Relaxed structures: Hf2ZrS5Te

Sheets with different numbers of layers were taken from layered Hf2ZrS5Te, stacked as in the bulk. Each sheet stands free in vacuum, and its atoms and in-plane lattice relaxed.

A sheet of Hf2ZrS5Te (Cm), 1 layer, relaxed in PBE+D3(BJ) (GPAW):
9
Lattice="9.7062 -0.0003 0 -0.6924 3.6006 0 0 0 16.3259" pbc="T T F"
Te 8.291 1.595 6.428
S 2.134 0.41 6.933
S 4.818 2.793 6.943
Hf 0.053 0.01 8.365
Zr 6.188 1.19 8.411
Hf 2.785 2.402 8.376
S 4.128 0.794 9.847
S 0.671 1.996 9.777
S 6.987 3.211 9.763

A sheet of Hf2ZrS5Te (Cm), 2 layers, relaxed in PBE+D3(BJ) (GPAW):
18
Lattice="9.6886 -0.0002 0 -0.6912 3.5939 0 0 0 22.3555" pbc="T T F"
Te 8.278 1.592 6.422
S 2.082 0.4 6.912
S 4.777 2.782 6.898
Hf 2.749 2.392 8.34
Hf 0.027 0.005 8.39
Zr 6.158 1.184 8.355
S 6.927 3.196 9.746
S 4.097 0.788 9.799
S 0.66 1.99 9.793
Te 4.851 2.796 12.54
S 2.069 0.398 12.961
S 8.346 1.605 12.955
Hf 0.026 0.005 14.377
Hf 6.299 1.211 14.462
Zr 2.732 2.389 14.456
S 4.202 0.808 15.831
S 0.662 1.991 15.863
S 6.951 3.2 15.851
